Relaxed structures: Nb2VCN2

One point defect at a time was put into Nb2VCN2: N vacancy; V vacancy; Nb vacancy. The perfect cell has 30 atoms. Its lattice was held, and the atoms relaxed.

Nb2VCN2 (I4/mmm), relaxed in PBE (Quantum ESPRESSO):
{"group": "I4/mmm", "cell": {"a": 3.066, "c": 13.352}, "sites": [["C", "2b", 0, 0, 0.5], ["N", "4e", 0, 0, 0.1656], ["Nb", "4e", 0, 0, 0.3473], ["V", "2a", 0, 0, 0]]}

A neutral N vacancy in Nb2VCN2 (I4/mmm), 30-atom cell, relaxed in PBE (Quantum ESPRESSO):
{"group": "I4", "cell": {"a": 6.856, "c": 13.352}, "sites": [["C", "2a", 0, 0, 0.6945], ["C", "8c", 0.1002, 0.2992, 0.2017], ["N", "2a", 0, 0, 0.0358], ["N", "8c", 0.0965, 0.2976, 0.8643], ["N", "8c", 0.0997, 0.3025, 0.5365], ["Nb", "2a", 0, 0, 0.5257], ["Nb", "2a", 0, 0, 0.8519], ["Nb", "8c", 0.093, 0.2944, 0.3584], ["Nb", "8c", 0.102, 0.2995, 0.0462], ["V", "2a", 0, 0, 0.1959], ["V", "8c", 0.1037, 0.3001, 0.7005]]}

A neutral V vacancy in Nb2VCN2 (I4/mmm), 30-atom cell, relaxed in PBE (Quantum ESPRESSO):
{"group": "I4/m", "cell": {"a": 6.856, "c": 13.352}, "sites": [["C", "2b", 0, 0, 0.5], ["C", "8h", 0.0955, 0.3043, 0], ["N", "4e", 0, 0, 0.1747], ["N", "16i", 0.099, 0.3001, 0.3366], ["Nb", "4e", 0, 0, 0.3448], ["Nb", "16i", 0.0999, 0.2983, 0.1502], ["V", "8h", 0.1041, 0.2867, 0.5]]}

A neutral Nb vacancy in Nb2VCN2 (I4/mmm), 30-atom cell, relaxed in PBE (Quantum ESPRESSO):
{"group": "I4", "cell": {"a": 6.856, "c": 13.352}, "sites": [["C", "2a", 0, 0, 0.6896], ["C", "8c", 0.1005, 0.3017, 0.2002], ["N", "2a", 0, 0, 0.0333], ["N", "2a", 0, 0, 0.3642], ["N", "8c", 0.0965, 0.3086, 0.5355], ["N", "8c", 0.0973, 0.3003, 0.8652], ["Nb", "2a", 0, 0, 0.856], ["Nb", "8c", 0.0967, 0.2909, 0.3547], ["Nb", "8c", 0.1215, 0.3029, 0.0466], ["V", "2a", 0, 0, 0.2033], ["V", "8c", 0.0931, 0.2781, 0.6992]]}
